Cs3CuCoO4 (Cmcm)

The starting structure is that of K3Cu2O4 (Cmcm), with the Cu on one of its sites replaced by Co, and K replaced by Cs.

Method
VASP relaxed the atoms and the lattice in PBE+U, with PBE PAW potentials (O, Co, Cu, Cs_sv), a 520 eV cutoff, Gaussian smearing of 0.05 eV, U = 3.32 eV on Co d and 4×4×2 k-points along the computed cell's own vectors. r2SCAN was run once at that geometry, with no U, from the same starting spins. The spins are collinear and spin–orbit coupling is left out, so no moment has an orbital part. An atom's moment is the part within a sphere round it, so the atoms' moments needn't add up to the cell's. In a test, such moments on V to Ni lay typically 0.2 to 0.4 μB from measured ordered moments. In a test, a search of spin orders like the one below ended with antiparallel spins for three in four known antiferromagnets, and with parallel ones for seven in eight ferromagnets.

Computing times, on virtual CPUs of a shared Intel Xeon server
Method | k-points | Work | Runs | Total CPU time
PBE+U (VASP) | 4×4×2 | 1 cell of 18 atoms, relaxed | 12 | 5.2 h
r2SCAN (VASP) | 4×4×2 | 1 cell of 18 atoms, fixed geometry | 1 | 62 min
A total includes any relaxation, mostly from another method's geometry, and further runs for band edges, spin states, other properties or references, whose cells and meshes can differ.

The PBE+U formation energy is against the pure elements, each relaxed by the same method but with no U on Co. It includes the fitted corrections of Wang et al. (2021) that the Materials Project uses: −0.687 eV for each O and −1.638 eV for each Co. In a test on known compounds, such values lay typically 0.05 eV per atom from measured enthalpies, and over 0.18 in one case of ten. It doesn't show whether the crystal is stable against other compounds.

Results
Net spin moment of the 18-atom cell: PBE+U gives 6.00 μB, r2SCAN gives 6.01 μB
Formation energy: PBE+U gives −1.382 eV/atom
Volume: PBE+U gives 21.31 Å³ per atom

In PBE+U the state given has parallel spins, and a gap at the computed k-points. Its spins started with sizes of 4 μB on Co and 1 μB on Cu. The crystal was first relaxed from a start with parallel spins, and two other patterns of signs were then tried at that geometry. The first state is the one given. The nearest other had antiparallel spins that don't cancel, with a net moment of 2.00 μB for this cell, and lay 2 meV per atom of Co or Cu above it. So small a difference leaves the true order open. The relaxation kept the symmetry of the atoms and their starting spins. Any distortions of under 0.02 Å were then averaged out.

Structure
The crystal is orthorhombic, Cmcm (No. 63), with a = 6.541 Å, b = 10.318 Å, c = 11.364 Å. These and the sites are of the conventional cell, and the computed one has 18 atoms.

Element | Site | Position | Spin moment in PBE+U (μB) | Spin moment in r2SCAN (μB)
O | 16h | 0.1913, 0.0433, 0.6292 | 0.14 | 0.16
Co | 4c | 0, 0.0421, 3/4 | 1.82 | 1.72
Cu | 4a | 0, 0, 0 | 0.51 | 0.56
Cs | 8f | 0, 0.6559, 0.0770 | 0.00 | 0.00
Cs | 4c | 0, 0.3026, 1/4 | 0.01 | 0.00